Relaxed structures: Nb4WMo5

One point defect at a time was put into Nb4WMo5: Mo vacancy (site 1 of 3); Nb-on-W antisite. The perfect cell has 40 atoms. Its lattice was held, and the atoms relaxed.

Nb4WMo5 (P4/mmm), relaxed in PBEsol:
{"group": "P4/mmm", "cell": {"a": 3.183, "c": 15.947}, "sites": [["Mo", "1d", 0.5, 0.5, 0.5], ["Mo", "2h", 0.5, 0.5, 0.0971], ["Mo", "2h", 0.5, 0.5, 0.2984], ["Nb", "2g", 0, 0, 0.1986], ["Nb", "2g", 0, 0, 0.3994], ["W", "1a", 0, 0, 0]]}

A neutral Mo vacancy (site 1 of 3) in Nb4WMo5 (P4/mmm), 40-atom cell, relaxed in r2SCAN:
{"group": "I4/mmm", "cell": {"a": 6.41, "c": 32.133}, "sites": [["Mo", "2a", 0, 0, 0], ["Mo", "4c", 0, 0.5, 0], ["Mo", "4e", 0, 0, 0.1005], ["Mo", "4e", 0, 0, 0.2018], ["Mo", "4e", 0, 0, 0.2987], ["Mo", "4e", 0, 0, 0.3993], ["Mo", "8g", 0, 0.5, 0.1001], ["Mo", "8g", 0, 0.5, 0.2016], ["Nb", "16m", 0.249, 0.249, 0.4502], ["Nb", "16m", 0.2499, 0.2499, 0.1503], ["W", "8f", 0.25, 0.25, 0.25]]}

A neutral Mo vacancy (site 1 of 3) in Nb4WMo5 (P4/mmm), 40-atom cell, relaxed in PBEsol:
{"group": "I4/mmm", "cell": {"a": 6.365, "c": 31.895}, "sites": [["Mo", "2a", 0, 0, 0], ["Mo", "4c", 0, 0.5, 0], ["Mo", "4e", 0, 0, 0.1003], ["Mo", "4e", 0, 0, 0.2016], ["Mo", "4e", 0, 0, 0.2988], ["Mo", "4e", 0, 0, 0.3993], ["Mo", "8g", 0, 0.5, 0.1001], ["Mo", "8g", 0, 0.5, 0.2014], ["Nb", "16m", 0.2487, 0.2487, 0.4503], ["Nb", "16m", 0.2499, 0.2499, 0.1502], ["W", "8f", 0.25, 0.25, 0.25]]}

A neutral Nb-on-W antisite in Nb4WMo5 (P4/mmm), 40-atom cell, relaxed in r2SCAN:
{"group": "I4/mmm", "cell": {"a": 6.41, "c": 32.133}, "sites": [["Mo", "8f", 0.25, 0.25, 0.25], ["Mo", "16m", 0.2487, 0.2487, 0.4513], ["Mo", "16m", 0.25, 0.25, 0.3507], ["Nb", "2a", 0, 0, 0], ["Nb", "4e", 0, 0, 0.0997], ["Nb", "4e", 0, 0, 0.1998], ["Nb", "4e", 0, 0, 0.3004], ["Nb", "4e", 0, 0, 0.4009], ["Nb", "8g", 0, 0.5, 0.0994], ["Nb", "8g", 0, 0.5, 0.1998], ["W", "2b", 0, 0, 0.5], ["W", "4c", 0, 0.5, 0]]}

A neutral Nb-on-W antisite in Nb4WMo5 (P4/mmm), 40-atom cell, relaxed in PBEsol:
{"group": "I4/mmm", "cell": {"a": 6.365, "c": 31.895}, "sites": [["Mo", "8f", 0.25, 0.25, 0.25], ["Mo", "16m", 0.2489, 0.2489, 0.4511], ["Mo", "16m", 0.25, 0.25, 0.3506], ["Nb", "2a", 0, 0, 0], ["Nb", "4e", 0, 0, 0.0997], ["Nb", "4e", 0, 0, 0.1998], ["Nb", "4e", 0, 0, 0.3004], ["Nb", "4e", 0, 0, 0.4008], ["Nb", "8g", 0, 0.5, 0.0994], ["Nb", "8g", 0, 0.5, 0.1998], ["W", "2b", 0, 0, 0.5], ["W", "4c", 0, 0.5, 0]]}
